Computed properties of Ti3WSe3Te5 (P3m1)

Ti3WSe3Te5 was modelled from Mo3VSe3Te5 (P3m1; itself made from MoTe2 by substitution) by replacing Mo by Ti, then replacing V by W.

How was it computed?
VASP relaxed the cell in r2SCAN+rVV10, with PBE PAW potentials (Ti_sv, Se, Te, W_sv), a 500 eV cutoff, Gaussian smearing of 0.1 eV. That geometry also served for the hybrid HSE06 (VASP) and TM (VASP). A copy was also relaxed with rev-vdW-DF2 (VASP).

Computing times, on virtual CPUs of a shared Intel Xeon server
Method | k-points | One run
r2SCAN+rVV10 (VASP) | 10×10×1 | 6 min on 6 CPUs
rev-vdW-DF2 (VASP) | 10×10×1 | 3.2 min on 8 CPUs
TM (VASP) | 10×10×1 | 34 min on 2 CPUs
HSE06 (VASP) | 10×10×1 | 38 min on 16 CPUs
One run is the wall time to compute the 12-atom cell from scratch, at fixed geometry with those k-points, plus any analysis of its bands, orbitals and charges, which differs between methods. HSE06 (VASP) takes its exact exchange from every second k-point along each axis.

HSE06 tends to make a metal's bands too wide and its moments too large, so a GGA is often nearer to measurement. TM is Tao and Mo's meta-GGA, which comes from an expansion of the density matrix. The density of states is a broadened average over interpolated bands, and can be 20% or more from the value at the Fermi level itself.

What does the calculation predict?
Formation energy (eV/atom): r2SCAN+rVV10 gives −0.711, rev-vdW-DF2 gives −0.611
Volume per atom (Å³): r2SCAN+rVV10 gives 25.48, rev-vdW-DF2 gives 24.89
Density of states within 0.4 eV of E_F (states/eV per atom): r2SCAN+rVV10 gives 0.37, HSE06 gives 0.15, rev-vdW-DF2 gives 0.57, TM gives 0.48

It has no band gap in r2SCAN+rVV10, and the states at the Fermi level are mainly Ti d. It has none in HSE06 either.

Where are the atoms?
The crystal is trigonal, P3m1 (No. 156), with a = 3.595 Å, c = 27.328 Å. Its sites are W 1b (1/3, 2/3, 0.1114); Se 1c (2/3, 1/3, 0.0548), 1c (2/3, 1/3, 0.6920), 1b (1/3, 2/3, 0.9391); Ti 1c (2/3, 1/3, 0.3726), 1b (1/3, 2/3, 0.6379), 1c (2/3, 1/3, 0.8851); Te 1b (1/3, 2/3, 0.3061), 1c (2/3, 1/3, 0.1773), 1b (1/3, 2/3, 0.4387), 1b (1/3, 2/3, 0.8161), 1c (2/3, 1/3, 0.5689).